Relaxed structures: SmAg2Ge2

In SmAg2Ge2, every Ag atom was replaced by Zn or Au. Each began in the structure of SmAg2Ge2, and the atoms and the lattice relaxed within its symmetry.

SmZn2Ge2 (I4/mmm), spin-polarized, relaxed in r2SCAN (VASP):
{"group": "I4/mmm", "cell": {"a": 4.237, "c": 10.828}, "sites": [["Ge", "4e", 0, 0, 0.3826], ["Sm", "2a", 0, 0, 0], ["Zn", "4d", 0, 0.5, 0.25]]}

SmAu2Ge2 (I4/mmm), spin-polarized, relaxed in r2SCAN (VASP):
{"group": "I4/mmm", "cell": {"a": 4.455, "c": 10.417}, "sites": [["Au", "4d", 0, 0.5, 0.25], ["Ge", "4e", 0, 0, 0.3824], ["Sm", "2a", 0, 0, 0]]}

SmZn2Ge2 (I4/mmm), held on the lattice of SmAg2Ge2, spin-polarized, relaxed in PBEsol (VASP):
{"group": "I4/mmm", "cell": {"a": 4.284, "c": 10.808}, "sites": [["Ge", "4e", 0, 0, 0.3825], ["Sm", "2a", 0, 0, 0], ["Zn", "4d", 0, 0.5, 0.25]]}

SmZn2Ge2 (I4/mmm), held on the lattice of SmAg2Ge2, spin-polarized, relaxed in r2SCAN (VASP):
{"group": "I4/mmm", "cell": {"a": 4.345, "c": 10.912}, "sites": [["Ge", "4e", 0, 0, 0.3815], ["Sm", "2a", 0, 0, 0], ["Zn", "4d", 0, 0.5, 0.25]]}
